Relaxed structures: Hg3Zn5S5Se3

Biaxial strain was applied to Hg3Zn5S5Se3 in the (0001) plane. Positive strain is tensile. Indices refer to the conventional cell of the ordered crystal (P3m1). The atoms and the rest of the lattice relaxed, so that the only stress is the imposed one.

Hg3Zn5S5Se3 (P3m1), relaxed in PBEsol (VASP):
{"group": "P3m1", "cell": {"a": 3.968, "c": 26.53}, "sites": [["Hg", "1a", 0, 0, 0.2466], ["Hg", "1b", "1/3", "2/3", 0.001], ["Hg", "1c", "2/3", "1/3", 0.3921], ["S", "1b", "1/3", "2/3", 0.0949], ["S", "1b", "1/3", "2/3", 0.5997], ["S", "1c", "2/3", "1/3", 0.2074], ["S", "1c", "2/3", "1/3", 0.4864], ["S", "1c", "2/3", "1/3", 0.8367], ["Se", "1a", 0, 0, 0.3449], ["Se", "1a", 0, 0, 0.7173], ["Se", "1a", 0, 0, 0.954], ["Zn", "1a", 0, 0, 0.6254], ["Zn", "1a", 0, 0, 0.8622], ["Zn", "1b", "1/3", "2/3", 0.512], ["Zn", "1c", "2/3", "1/3", 0.1205], ["Zn", "1c", "2/3", "1/3", 0.7492]]}

Hg3Zn5S5Se3 (P3m1), relaxed in SOGGA (VASP):
{"group": "P3m1", "cell": {"a": 3.951, "c": 26.431}, "sites": [["Hg", "1a", 0, 0, 0.2467], ["Hg", "1b", "1/3", "2/3", 0.0011], ["Hg", "1c", "2/3", "1/3", 0.3923], ["S", "1b", "1/3", "2/3", 0.095], ["S", "1b", "1/3", "2/3", 0.5997], ["S", "1c", "2/3", "1/3", 0.2074], ["S", "1c", "2/3", "1/3", 0.4864], ["S", "1c", "2/3", "1/3", 0.8368], ["Se", "1a", 0, 0, 0.3449], ["Se", "1a", 0, 0, 0.7172], ["Se", "1a", 0, 0, 0.9539], ["Zn", "1a", 0, 0, 0.6253], ["Zn", "1a", 0, 0, 0.8622], ["Zn", "1b", "1/3", "2/3", 0.512], ["Zn", "1c", "2/3", "1/3", 0.1204], ["Zn", "1c", "2/3", "1/3", 0.7493]]}

Hg3Zn5S5Se3 (P3m1), -1% biaxial strain in the (0001) plane, relaxed in r2SCAN (VASP):
{"group": "P3m1", "cell": {"a": 3.951, "c": 26.894}, "sites": [["Hg", "1a", 0, 0, 0.2474], ["Hg", "1b", "1/3", "2/3", 0.001], ["Hg", "1c", "2/3", "1/3", 0.393], ["S", "1b", "1/3", "2/3", 0.0943], ["S", "1b", "1/3", "2/3", 0.5995], ["S", "1c", "2/3", "1/3", 0.2064], ["S", "1c", "2/3", "1/3", 0.4864], ["S", "1c", "2/3", "1/3", 0.8359], ["Se", "1a", 0, 0, 0.3447], ["Se", "1a", 0, 0, 0.7171], ["Se", "1a", 0, 0, 0.9529], ["Zn", "1a", 0, 0, 0.6265], ["Zn", "1a", 0, 0, 0.8625], ["Zn", "1b", "1/3", "2/3", 0.5129], ["Zn", "1c", "2/3", "1/3", 0.1203], ["Zn", "1c", "2/3", "1/3", 0.7496]]}

Hg3Zn5S5Se3 (P3m1), -1% biaxial strain in the (0001) plane, relaxed in PBEsol (VASP):
{"group": "P3m1", "cell": {"a": 3.928, "c": 26.728}, "sites": [["Hg", "1a", 0, 0, 0.2474], ["Hg", "1b", "1/3", "2/3", 0.0015], ["Hg", "1c", "2/3", "1/3", 0.3929], ["S", "1b", "1/3", "2/3", 0.0944], ["S", "1b", "1/3", "2/3", 0.5994], ["S", "1c", "2/3", "1/3", 0.2068], ["S", "1c", "2/3", "1/3", 0.4862], ["S", "1c", "2/3", "1/3", 0.8362], ["Se", "1a", 0, 0, 0.3447], ["Se", "1a", 0, 0, 0.7169], ["Se", "1a", 0, 0, 0.9533], ["Zn", "1a", 0, 0, 0.6258], ["Zn", "1a", 0, 0, 0.8624], ["Zn", "1b", "1/3", "2/3", 0.5125], ["Zn", "1c", "2/3", "1/3", 0.1207], ["Zn", "1c", "2/3", "1/3", 0.7495]]}

Hg3Zn5S5Se3 (P3m1), -1% biaxial strain in the (0001) plane, relaxed in SOGGA (VASP):
{"group": "P3m1", "cell": {"a": 3.911, "c": 26.631}, "sites": [["Hg", "1a", 0, 0, 0.2475], ["Hg", "1b", "1/3", "2/3", 0.0016], ["Hg", "1c", "2/3", "1/3", 0.393], ["S", "1b", "1/3", "2/3", 0.0944], ["S", "1b", "1/3", "2/3", 0.5994], ["S", "1c", "2/3", "1/3", 0.2069], ["S", "1c", "2/3", "1/3", 0.4862], ["S", "1c", "2/3", "1/3", 0.8362], ["Se", "1a", 0, 0, 0.3446], ["Se", "1a", 0, 0, 0.7168], ["Se", "1a", 0, 0, 0.9533], ["Zn", "1a", 0, 0, 0.6257], ["Zn", "1a", 0, 0, 0.8623], ["Zn", "1b", "1/3", "2/3", 0.5124], ["Zn", "1c", "2/3", "1/3", 0.1207], ["Zn", "1c", "2/3", "1/3", 0.7495]]}

Hg3Zn5S5Se3 (P3m1), -0.5% biaxial strain in the (0001) plane, relaxed in r2SCAN (VASP):
{"group": "P3m1", "cell": {"a": 3.971, "c": 26.8}, "sites": [["Hg", "1a", 0, 0, 0.247], ["Hg", "1b", "1/3", "2/3", 0.0007], ["Hg", "1c", "2/3", "1/3", 0.3927], ["S", "1b", "1/3", "2/3", 0.0945], ["S", "1b", "1/3", "2/3", 0.5997], ["S", "1c", "2/3", "1/3", 0.2067], ["S", "1c", "2/3", "1/3", 0.4866], ["S", "1c", "2/3", "1/3", 0.8362], ["Se", "1a", 0, 0, 0.3448], ["Se", "1a", 0, 0, 0.7172], ["Se", "1a", 0, 0, 0.9532], ["Zn", "1a", 0, 0, 0.6262], ["Zn", "1a", 0, 0, 0.8625], ["Zn", "1b", "1/3", "2/3", 0.5127], ["Zn", "1c", "2/3", "1/3", 0.1202], ["Zn", "1c", "2/3", "1/3", 0.7494]]}

Hg3Zn5S5Se3 (P3m1), -0.5% biaxial strain in the (0001) plane, relaxed in PBEsol (VASP):
{"group": "P3m1", "cell": {"a": 3.948, "c": 26.629}, "sites": [["Hg", "1a", 0, 0, 0.247], ["Hg", "1b", "1/3", "2/3", 0.0012], ["Hg", "1c", "2/3", "1/3", 0.3925], ["S", "1b", "1/3", "2/3", 0.0947], ["S", "1b", "1/3", "2/3", 0.5995], ["S", "1c", "2/3", "1/3", 0.2071], ["S", "1c", "2/3", "1/3", 0.4863], ["S", "1c", "2/3", "1/3", 0.8365], ["Se", "1a", 0, 0, 0.3448], ["Se", "1a", 0, 0, 0.7171], ["Se", "1a", 0, 0, 0.9536], ["Zn", "1a", 0, 0, 0.6256], ["Zn", "1a", 0, 0, 0.8623], ["Zn", "1b", "1/3", "2/3", 0.5123], ["Zn", "1c", "2/3", "1/3", 0.1206], ["Zn", "1c", "2/3", "1/3", 0.7493]]}

Hg3Zn5S5Se3 (P3m1), -0.5% biaxial strain in the (0001) plane, relaxed in SOGGA (VASP):
{"group": "P3m1", "cell": {"a": 3.931, "c": 26.529}, "sites": [["Hg", "1a", 0, 0, 0.2471], ["Hg", "1b", "1/3", "2/3", 0.0014], ["Hg", "1c", "2/3", "1/3", 0.3927], ["S", "1b", "1/3", "2/3", 0.0947], ["S", "1b", "1/3", "2/3", 0.5995], ["S", "1c", "2/3", "1/3", 0.2072], ["S", "1c", "2/3", "1/3", 0.4863], ["S", "1c", "2/3", "1/3", 0.8365], ["Se", "1a", 0, 0, 0.3448], ["Se", "1a", 0, 0, 0.717], ["Se", "1a", 0, 0, 0.9536], ["Zn", "1a", 0, 0, 0.6255], ["Zn", "1a", 0, 0, 0.8622], ["Zn", "1b", "1/3", "2/3", 0.5122], ["Zn", "1c", "2/3", "1/3", 0.1205], ["Zn", "1c", "2/3", "1/3", 0.7494]]}

Hg3Zn5S5Se3 (P3m1), +0.5% biaxial strain in the (0001) plane, relaxed in r2SCAN (VASP):
{"group": "P3m1", "cell": {"a": 4.011, "c": 26.61}, "sites": [["Hg", "1a", 0, 0, 0.2464], ["Hg", "1b", "1/3", "2/3", 0.0004], ["Hg", "1c", "2/3", "1/3", 0.392], ["S", "1b", "1/3", "2/3", 0.0951], ["S", "1b", "1/3", "2/3", 0.5998], ["S", "1c", "2/3", "1/3", 0.2075], ["S", "1c", "2/3", "1/3", 0.4867], ["S", "1c", "2/3", "1/3", 0.8366], ["Se", "1a", 0, 0, 0.3453], ["Se", "1a", 0, 0, 0.7174], ["Se", "1a", 0, 0, 0.954], ["Zn", "1a", 0, 0, 0.6255], ["Zn", "1a", 0, 0, 0.8624], ["Zn", "1b", "1/3", "2/3", 0.5122], ["Zn", "1c", "2/3", "1/3", 0.1202], ["Zn", "1c", "2/3", "1/3", 0.7489]]}

Hg3Zn5S5Se3 (P3m1), +0.5% biaxial strain in the (0001) plane, relaxed in PBEsol (VASP):
{"group": "P3m1", "cell": {"a": 3.988, "c": 26.433}, "sites": [["Hg", "1a", 0, 0, 0.2463], ["Hg", "1b", "1/3", "2/3", 0.0007], ["Hg", "1c", "2/3", "1/3", 0.3917], ["S", "1b", "1/3", "2/3", 0.0952], ["S", "1b", "1/3", "2/3", 0.5998], ["S", "1c", "2/3", "1/3", 0.2077], ["S", "1c", "2/3", "1/3", 0.4864], ["S", "1c", "2/3", "1/3", 0.837], ["Se", "1a", 0, 0, 0.3451], ["Se", "1a", 0, 0, 0.7175], ["Se", "1a", 0, 0, 0.9543], ["Zn", "1a", 0, 0, 0.6252], ["Zn", "1a", 0, 0, 0.8622], ["Zn", "1b", "1/3", "2/3", 0.5118], ["Zn", "1c", "2/3", "1/3", 0.1204], ["Zn", "1c", "2/3", "1/3", 0.7491]]}

Hg3Zn5S5Se3 (P3m1), +0.5% biaxial strain in the (0001) plane, relaxed in SOGGA (VASP):
{"group": "P3m1", "cell": {"a": 3.971, "c": 26.329}, "sites": [["Hg", "1a", 0, 0, 0.2463], ["Hg", "1b", "1/3", "2/3", 0.0009], ["Hg", "1c", "2/3", "1/3", 0.3919], ["S", "1b", "1/3", "2/3", 0.0952], ["S", "1b", "1/3", "2/3", 0.5998], ["S", "1c", "2/3", "1/3", 0.2077], ["S", "1c", "2/3", "1/3", 0.4865], ["S", "1c", "2/3", "1/3", 0.8371], ["Se", "1a", 0, 0, 0.3451], ["Se", "1a", 0, 0, 0.7175], ["Se", "1a", 0, 0, 0.9542], ["Zn", "1a", 0, 0, 0.6251], ["Zn", "1a", 0, 0, 0.8621], ["Zn", "1b", "1/3", "2/3", 0.5117], ["Zn", "1c", "2/3", "1/3", 0.1203], ["Zn", "1c", "2/3", "1/3", 0.7492]]}

Hg3Zn5S5Se3 (P3m1), +1% biaxial strain in the (0001) plane, relaxed in r2SCAN (VASP):
{"group": "P3m1", "cell": {"a": 4.031, "c": 26.518}, "sites": [["Hg", "1a", 0, 0, 0.2461], ["Hg", "1b", "1/3", "2/3", 0.0002], ["Hg", "1c", "2/3", "1/3", 0.3915], ["S", "1b", "1/3", "2/3", 0.0953], ["S", "1b", "1/3", "2/3", 0.5999], ["S", "1c", "2/3", "1/3", 0.2077], ["S", "1c", "2/3", "1/3", 0.4868], ["S", "1c", "2/3", "1/3", 0.8368], ["Se", "1a", 0, 0, 0.3454], ["Se", "1a", 0, 0, 0.7176], ["Se", "1a", 0, 0, 0.9543], ["Zn", "1a", 0, 0, 0.6254], ["Zn", "1a", 0, 0, 0.8624], ["Zn", "1b", "1/3", "2/3", 0.512], ["Zn", "1c", "2/3", "1/3", 0.1201], ["Zn", "1c", "2/3", "1/3", 0.7488]]}

Hg3Zn5S5Se3 (P3m1), +1% biaxial strain in the (0001) plane, relaxed in PBEsol (VASP):
{"group": "P3m1", "cell": {"a": 4.008, "c": 26.336}, "sites": [["Hg", "1a", 0, 0, 0.2459], ["Hg", "1b", "1/3", "2/3", 0.0005], ["Hg", "1c", "2/3", "1/3", 0.3913], ["S", "1b", "1/3", "2/3", 0.0954], ["S", "1b", "1/3", "2/3", 0.5999], ["S", "1c", "2/3", "1/3", 0.208], ["S", "1c", "2/3", "1/3", 0.4865], ["S", "1c", "2/3", "1/3", 0.8373], ["Se", "1a", 0, 0, 0.3452], ["Se", "1a", 0, 0, 0.7178], ["Se", "1a", 0, 0, 0.9546], ["Zn", "1a", 0, 0, 0.6251], ["Zn", "1a", 0, 0, 0.8622], ["Zn", "1b", "1/3", "2/3", 0.5116], ["Zn", "1c", "2/3", "1/3", 0.1203], ["Zn", "1c", "2/3", "1/3", 0.749]]}

Hg3Zn5S5Se3 (P3m1), +1% biaxial strain in the (0001) plane, relaxed in SOGGA (VASP):
{"group": "P3m1", "cell": {"a": 3.99, "c": 26.229}, "sites": [["Hg", "1a", 0, 0, 0.2458], ["Hg", "1b", "1/3", "2/3", 0.0006], ["Hg", "1c", "2/3", "1/3", 0.3914], ["S", "1b", "1/3", "2/3", 0.0955], ["S", "1b", "1/3", "2/3", 0.6], ["S", "1c", "2/3", "1/3", 0.208], ["S", "1c", "2/3", "1/3", 0.4865], ["S", "1c", "2/3", "1/3", 0.8374], ["Se", "1a", 0, 0, 0.3452], ["Se", "1a", 0, 0, 0.7177], ["Se", "1a", 0, 0, 0.9546], ["Zn", "1a", 0, 0, 0.625], ["Zn", "1a", 0, 0, 0.862], ["Zn", "1b", "1/3", "2/3", 0.5115], ["Zn", "1c", "2/3", "1/3", 0.1202], ["Zn", "1c", "2/3", "1/3", 0.7491]]}

Hg3Zn5S5Se3 (P3m1), +1% biaxial strain in the (0001) plane, other dimensions held, relaxed in r2SCAN (VASP):
{"group": "P3m1", "cell": {"a": 4.031, "c": 26.708}, "sites": [["Hg", "1a", 0, 0, 0.2463], ["Hg", "1b", "1/3", "2/3", 0.0002], ["Hg", "1c", "2/3", "1/3", 0.3917], ["S", "1b", "1/3", "2/3", 0.0951], ["S", "1b", "1/3", "2/3", 0.5998], ["S", "1c", "2/3", "1/3", 0.2076], ["S", "1c", "2/3", "1/3", 0.4866], ["S", "1c", "2/3", "1/3", 0.8366], ["Se", "1a", 0, 0, 0.3453], ["Se", "1a", 0, 0, 0.7175], ["Se", "1a", 0, 0, 0.9541], ["Zn", "1a", 0, 0, 0.6256], ["Zn", "1a", 0, 0, 0.8625], ["Zn", "1b", "1/3", "2/3", 0.5122], ["Zn", "1c", "2/3", "1/3", 0.1203], ["Zn", "1c", "2/3", "1/3", 0.749]]}

Hg3Zn5S5Se3 (P3m1), +1% biaxial strain in the (0001) plane, other dimensions held, relaxed in PBEsol (VASP):
{"group": "P3m1", "cell": {"a": 4.008, "c": 26.53}, "sites": [["Hg", "1a", 0, 0, 0.2461], ["Hg", "1b", "1/3", "2/3", 0.0006], ["Hg", "1c", "2/3", "1/3", 0.3914], ["S", "1b", "1/3", "2/3", 0.0952], ["S", "1b", "1/3", "2/3", 0.5997], ["S", "1c", "2/3", "1/3", 0.2079], ["S", "1c", "2/3", "1/3", 0.4862], ["S", "1c", "2/3", "1/3", 0.8371], ["Se", "1a", 0, 0, 0.3451], ["Se", "1a", 0, 0, 0.7176], ["Se", "1a", 0, 0, 0.9545], ["Zn", "1a", 0, 0, 0.6253], ["Zn", "1a", 0, 0, 0.8624], ["Zn", "1b", "1/3", "2/3", 0.5117], ["Zn", "1c", "2/3", "1/3", 0.1205], ["Zn", "1c", "2/3", "1/3", 0.7492]]}

Hg3Zn5S5Se3 (P3m1), +1% biaxial strain in the (0001) plane, other dimensions held, relaxed in SOGGA (VASP):
{"group": "P3m1", "cell": {"a": 3.99, "c": 26.43}, "sites": [["Hg", "1a", 0, 0, 0.2461], ["Hg", "1b", "1/3", "2/3", 0.0008], ["Hg", "1c", "2/3", "1/3", 0.3915], ["S", "1b", "1/3", "2/3", 0.0952], ["S", "1b", "1/3", "2/3", 0.5997], ["S", "1c", "2/3", "1/3", 0.2079], ["S", "1c", "2/3", "1/3", 0.4862], ["S", "1c", "2/3", "1/3", 0.8371], ["Se", "1a", 0, 0, 0.3451], ["Se", "1a", 0, 0, 0.7176], ["Se", "1a", 0, 0, 0.9545], ["Zn", "1a", 0, 0, 0.6251], ["Zn", "1a", 0, 0, 0.8623], ["Zn", "1b", "1/3", "2/3", 0.5117], ["Zn", "1c", "2/3", "1/3", 0.1204], ["Zn", "1c", "2/3", "1/3", 0.7492]]}
